Relaxed structures: Ti2Ta4Nb

Films of Ti2Ta4Nb with (010) faces were cut to different thicknesses. Each has the bulk's composition, and bare surfaces. Indices refer to the conventional cell of the ordered crystal (P-1). On the hexagonal axes of the simpler crystal in which Ti and Ta aren't told apart, (010) is of the type {11-20}. The in-plane lattice was held at the bulk's, and all atoms relaxed.

Ti2Ta4Nb (P-1), relaxed in r2SCAN+D3(BJ)-ATM:
{"group": "P-1", "cell": {"a": 2.839, "b": 7.107, "c": 7.16, "alpha": 117.93, "beta": 99.12, "gamma": 96.07}, "sites": [["Nb", "1a", 0, 0, 0], ["Ta", "2i", 0.2846, 0.7175, 0.1462], ["Ta", "2i", 0.4584, 0.5763, 0.7156], ["Ti", "2i", 0.0731, 0.8514, 0.5713]]}

The (010) surface of Ti2Ta4Nb (P-1), 6.1 Å film, relaxed in r2SCAN:
7
Lattice="7.1856 0.002 0 -0.3838 2.8203 0 0 0 18.2391" pbc="T T F"
Ta 2.946 0.411 6.679
Ti 5.182 2.371 7.402
Ta 0.795 1.84 8.335
Nb 3.411 1.297 9.12
Ta 6.027 0.754 9.904
Ti 1.64 0.223 10.837
Ta 3.876 2.183 11.56

The (010) surface of Ti2Ta4Nb (P-1), 6.1 Å film, relaxed in PBEsol:
7
Lattice="7.1114 0.0014 0 -0.3801 2.7979 0 0 0 18.2391" pbc="T T F"
Ta 2.928 0.401 6.698
Ti 5.14 2.383 7.407
Ta 0.776 1.829 8.322
Nb 3.376 1.286 9.12
Ta 5.976 0.743 9.917
Ti 1.612 0.19 10.832
Ta 3.823 2.171 11.541

The (010) surface of Ti2Ta4Nb (P-1), 12.2 Å film, relaxed in r2SCAN:
14
Lattice="7.1856 0.002 0 -0.3838 2.8203 0 0 0 24.3319" pbc="T T F"
Ta 3.004 0.515 6.717
Ti 5.195 2.441 7.415
Ta 0.795 1.869 8.235
Nb 3.389 1.356 9.171
Ta 6.047 0.788 9.914
Ti 1.463 0.219 10.821
Ta 3.764 2.261 11.742
Ta 6.469 1.63 12.59
Ti 1.969 0.849 13.51
Ta 4.57 0.282 14.418
Nb -0.341 2.532 15.161
Ta 2.253 2.02 16.097
Ti 5.038 1.45 16.917
Ta 0.427 0.553 17.615

The (010) surface of Ti2Ta4Nb (P-1), 12.2 Å film, relaxed in PBEsol:
14
Lattice="7.1114 0.0014 0 -0.3801 2.7979 0 0 0 24.3319" pbc="T T F"
Ta 2.982 0.474 6.75
Ti 5.147 2.418 7.444
Ta 0.781 1.84 8.258
Nb 3.364 1.326 9.19
Ta 5.997 0.746 9.937
Ti 1.472 0.175 10.831
Ta 3.726 2.23 11.749
Ta 6.401 1.629 12.583
Ti 1.924 0.885 13.501
Ta 4.511 0.315 14.395
Nb 6.763 2.533 15.142
Ta 2.234 2.018 16.074
Ti 4.98 1.441 16.888
Ta 0.414 0.585 17.582

The (010) surface of Ti2Ta4Nb (P-1), 18.3 Å film, relaxed in r2SCAN:
21
Lattice="7.1856 0.002 0 -0.3838 2.8203 0 0 0 30.4247" pbc="T T F"
Ta 2.973 0.493 6.69
Ti 5.174 2.433 7.392
Ta 0.777 1.867 8.211
Nb 3.375 1.35 9.14
Ta 6.037 0.788 9.888
Ti 1.451 0.221 10.804
Ta 3.767 2.258 11.71
Ta 6.457 1.658 12.569
Ti 1.935 0.836 13.51
Ta 4.585 0.328 14.35
Nb 6.822 2.594 15.212
Ta 2.258 2.037 16.074
Ti 4.908 1.529 16.915
Ta 0.386 0.707 17.856
Ta 3.076 0.108 18.715
Ti 5.392 2.144 19.621
Ta 0.806 1.577 20.537
Nb 3.467 1.016 21.284
Ta 6.066 0.498 22.213
Ti 1.285 2.753 23.033
Ta 3.869 1.873 23.735

The (010) surface of Ti2Ta4Nb (P-1), 18.3 Å film, relaxed in PBEsol:
21
Lattice="7.1114 0.0014 0 -0.3801 2.7979 0 0 0 30.4247" pbc="T T F"
Ta 2.966 0.437 6.753
Ti 5.131 2.39 7.44
Ta 0.769 1.821 8.259
Nb 3.357 1.3 9.192
Ta 5.998 0.725 9.938
Ti 1.464 0.145 10.843
Ta 3.742 2.203 11.742
Ta 6.406 1.625 12.583
Ti 1.904 0.858 13.528
Ta 4.533 0.331 14.351
Nb 6.751 2.573 15.212
Ta 2.239 2.015 16.074
Ti 4.867 1.488 16.896
Ta 0.365 0.721 17.841
Ta 3.03 0.143 18.682
Ti 5.307 2.201 19.582
Ta 0.774 1.621 20.486
Nb 3.415 1.046 21.233
Ta 6.003 0.526 22.166
Ti 1.261 2.754 22.985
Ta 3.806 1.909 23.671

The (010) surface of Ti2Ta4Nb (P-1), 18.3 Å film, relaxed in r2SCAN+D3(BJ)-ATM:
21
Lattice="7.1698 0.0038 0 -0.3823 2.8129 0 0 0 30.4247" pbc="T T F"
Ta 2.964 0.502 6.713
Ti 5.163 2.438 7.414
Ta 0.769 1.873 8.235
Nb 3.365 1.356 9.163
Ta 6.021 0.793 9.91
Ti 1.445 0.227 10.823
Ta 3.756 2.257 11.725
Ta 6.444 1.658 12.58
Ti 1.931 0.837 13.514
Ta 4.573 0.329 14.354
Nb 6.808 2.589 15.212
Ta 2.255 2.032 16.07
Ti 4.898 1.524 16.911
Ta 0.384 0.703 17.845
Ta 3.072 0.104 18.7
Ti 5.383 2.134 19.602
Ta 0.807 1.568 20.514
Nb 3.464 1.005 21.261
Ta 6.059 0.488 22.189
Ti 1.283 2.736 23.01
Ta 3.864 1.859 23.711
